Computed properties of Ta2TiMo3 (P4/mmm)

Ta2TiMo3 was built from Ta2NbMo3 (P4/mmm) by replacing Nb by Ti.

r2SCAN: meta-GGA DFT (our DFT code), gave the structure
PBEsol: plane-wave DFT (our DFT code), relaxed for itself

Computing times, on virtual CPUs of a shared AMD EPYC server
Method | k-points | One run
r2SCAN (our DFT code) | 12×12×4 | 46 s on 1 CPU
PBEsol (our DFT code) | 12×12×4 | 26 s on 1 CPU
LAK (VASP) | 12×12×4 | not given
r2SCAN-L (VASP) | 12×12×4 | not given
HSE06 (our DFT code) | 10×10×3 | 40 s on 4 CPUs
One run is the wall time to compute the 6-atom cell from scratch, at fixed geometry with those k-points, plus any analysis of its bands, orbitals and charges, which differs between methods.

The plasma energy is the unscreened one, from the bands' slopes on the Fermi surface, which was sampled on a fine grid of its own, and not on the k-mesh. It is not the plasmon's energy, which is shifted by transitions between bands. Among metals that have been measured, Drude fits to optical data mostly come within 10% of such values for simple and noble metals. They are up to about 40% lower for transition metals and their compounds, and lower still for strongly correlated ones. The mean over directions is a root mean square. Spin-orbit coupling can matter with Ta: in tests on metals with 5d elements, it lowered the plasma energy by 5% typically and 17% at most. The resistivity is only the part that phonons cause in a perfect, ordered crystal, by the Boltzmann equation with harmonic phonons and no thermal expansion. In tests, half of 74 compounds measured 1.1 to 2 times r2SCAN's value, or 1.2 to 2.1 times PBEsol's, in part from their defects. A quarter measured more, carbides often several times as much, and a few about a third less than was computed. Spin-orbit coupling is left out, and can matter with Ta: in tests with Ta, W, Re, Ir and Pt, leaving it out put the resistivity 4 to 36% low. The mean over directions is the inverse of the mean conductivity, and is near a polycrystal's value.

Tetragonal, P4/mmm (No. 123), with a = 3.201 Å, c = 9.576 Å
Ti 1a (0, 0, 0)
Mo 1d (1/2, 1/2, 1/2), 2h (1/2, 1/2, 0.165)
Ta 2g (0, 0, 0.331)

Property | Method and value
Formation energy (eV/atom) | r2SCAN gives −0.125, PBEsol gives −0.134
Volume per atom (Å³) | r2SCAN gives 16.35, PBEsol gives 16.01
Resistivity from phonons at 300 K (mean over directions), in μΩ cm | r2SCAN gives 14.49, PBEsol gives 11.68
Drude plasma energy (mean over directions), in eV | r2SCAN gives 7.36, PBEsol gives 7.56

It has no band gap in r2SCAN. It has none in HSE06 either.

At 0 K, r2SCAN finds no imaginary vibration in a supercell of 192 atoms.